Orthorhombic Pt2AgZn from first principles

Pt2AgZn was built from Pt2CuZn (Pmm2) by replacing Cu by Ag.

Our DFT code relaxed the cell in r2SCAN, with our DFT code's soft PAW datasets, plane waves to 500 eV, Gaussian smearing of 0.1 eV. A copy was also relaxed with PBEsol (our DFT code).

Computing times, on virtual CPUs of a shared AMD EPYC server
Method | k-points | One run
r2SCAN (our DFT code) | 14×10×7 | 82 s on 1 CPU
PBEsol (our DFT code) | 14×10×7 | 52 s on 1 CPU
rSCAN (GPAW) | 14×10×7 | not given
rMS-RPBEl (VASP) | 14×10×7 | not given
HSE06 (our DFT code) | 11×8×6 | 53 s on 4 CPUs
HSE12 (our DFT code) | 11×8×6 | 53 s on 4 CPUs
One run is the wall time to compute the 4-atom cell from scratch, at fixed geometry with those k-points, plus any analysis of its bands, orbitals and charges, which differs between methods.

The plasma energy is the unscreened one, from the bands' slopes on the Fermi surface, which was sampled on a fine grid of its own, and not on the k-mesh. It is not the plasmon's energy, which is shifted by transitions between bands. Among metals that have been measured, Drude fits to optical data mostly come within 10% of such values for simple and noble metals. They are up to about 40% lower for transition metals and their compounds, and lower still for strongly correlated ones. The mean over directions is a root mean square. Spin-orbit coupling can matter with Pt: in tests on metals with 5d elements, it lowered the plasma energy by 5% typically and 17% at most. The resistivity is only the part that phonons cause in a perfect, ordered crystal, by the Boltzmann equation with harmonic phonons and no thermal expansion. In tests, half of 74 compounds measured 1.1 to 2 times r2SCAN's value, or 1.2 to 2.1 times PBEsol's, in part from their defects. A quarter measured more, carbides often several times as much, and a few about a third less than was computed. Spin-orbit coupling is left out, and can matter with Pt: in tests with Ta, W, Re, Ir and Pt, leaving it out put the resistivity 4 to 36% low. The mean over directions is the inverse of the mean conductivity, and is near a polycrystal's value.

Property | Method and value
Formation energy (eV/atom) | r2SCAN gives −0.217, PBEsol gives −0.187
Volume per atom (Å³) | r2SCAN gives 15.32, PBEsol gives 15.00
Resistivity from phonons at 300 K (mean over directions), in μΩ cm | PBEsol gives 6.3
Drude plasma energy (mean over directions), in eV | r2SCAN gives 6.02, PBEsol gives 5.89

It has no band gap in r2SCAN, and the states at the Fermi level are mainly Pt d. It has none in HSE06 or HSE12 either.

At 0 K, PBEsol finds no imaginary vibration in a supercell of 160 atoms, though the machine-learned potential SevenNet-0 finds almost no stiffness against one strain.

data_Pt2AgZn
_symmetry_space_group_name_H-M 'Pmm2'
_symmetry_Int_Tables_number 25
_cell_length_a 2.781
_cell_length_b 3.886
_cell_length_c 5.672
_cell_angle_alpha 90
_cell_angle_beta 90
_cell_angle_gamma 90
loop_
_atom_site_label
_atom_site_fract_x
_atom_site_fract_y
_atom_site_fract_z
Ag1 0 0 0.5189
Zn1 0.5 0.5 0.7875
Pt1 0 0 0.0029
Pt2 0.5 0.5 0.266